Relaxed structures: Mg2GeSiO6

Shear strain was applied to Mg2GeSiO6 between [11-20] and [0001]. The strain is the decrease of the right angle between them, in hundredths of a radian. Only the atoms relaxed in the strained cells.

Mg2GeSiO6 (R3), +1.5% shear strain between [11-20] and [0001], relaxed in PBE (VASP):
10
Lattice="-2.485 -4.609 -1.4148 2.4161 -4.5723 -1.4148 -0.0344 -4.5907 2.8296" pbc="T T T"
O 0.869 -7.932 -1.595
O -0.836 -5.864 -1.617
Si -0.089 -11.62 0.001
Mg -0.061 -8.797 -0.001
O -1.898 -7.954 0.002
Mg -0.046 -4.938 0.001
Ge -0.014 -2.126 0
O 1.747 -5.838 0.128
O -1.059 -5.864 1.489
O 0.869 -7.928 1.592

Mg2GeSiO6 (R3), +3% shear strain between [11-20] and [0001], relaxed in PBE (VASP):
10
Lattice="-2.5194 -4.6274 -1.4148 2.3817 -4.5539 -1.4148 -0.0688 -4.5907 2.8296" pbc="T T T"
O 0.818 -7.925 -1.593
O -0.886 -5.873 -1.615
Si -0.177 -11.619 0.002
Mg -0.122 -8.796 -0.002
O -1.954 -7.971 0.003
Mg -0.091 -4.94 0.001
Ge -0.028 -2.126 0
O 1.7 -5.82 0.128
O -1.109 -5.872 1.488
O 0.816 -7.917 1.589

Mg2GeSiO6 (R3), +4.5% shear strain between [11-20] and [0001], relaxed in PBE (VASP):
10
Lattice="-2.5538 -4.6458 -1.4148 2.3473 -4.5355 -1.4148 -0.1033 -4.5907 2.8296" pbc="T T T"
O 0.766 -7.918 -1.593
O -0.937 -5.883 -1.613
Si -0.266 -11.619 0.002
Mg -0.183 -8.793 -0.003
O -2.01 -7.987 0.004
Mg -0.136 -4.944 0.002
Ge -0.042 -2.127 0
O 1.654 -5.802 0.128
O -1.159 -5.881 1.487
O 0.764 -7.906 1.585
